Relaxed structures: Ti12AlIn3N4

The amount of C in Ti12AlIn3N4 was varied, by putting it in place of one N atom in cells of 40 and 20 atoms. In each cell the atoms and the lattice relaxed.

C substituting for N in Ti12AlIn3N4 (Im-3m), 12.5% C, relaxed in PBE (VASP):
{"group": "R-3m", "cell": {"a": 11.846, "c": 14.513}, "sites": [["Al", "6c", 0, 0, 0.25], ["C", "3a", 0, 0, 0], ["In", "18h", 0.0003, 0.5001, 0.7499], ["N", "3b", 0, 0, 0.5], ["N", "9d", 0, 0.5, 0.5], ["N", "9e", 0, 0.5, 0], ["Ti", "18h", 0.0824, 0.1647, 0.415], ["Ti", "18h", 0.0831, 0.1661, 0.9145], ["Ti", "36i", 0.0004, 0.2475, 0.2501]]}

C substituting for N in Ti12AlIn3N4 (Im-3m), 25% C, relaxed in PBE (VASP):
{"group": "R-3m", "cell": {"a": 11.862, "c": 7.266}, "sites": [["Al", "3b", 0, 0, 0.5], ["C", "3a", 0, 0, 0], ["In", "9d", 0, 0.5, 0.5], ["N", "9e", 0, 0.5, 0], ["Ti", "18g", 0, 0.2476, 0.5], ["Ti", "18h", 0.083, 0.1661, 0.1706]]}
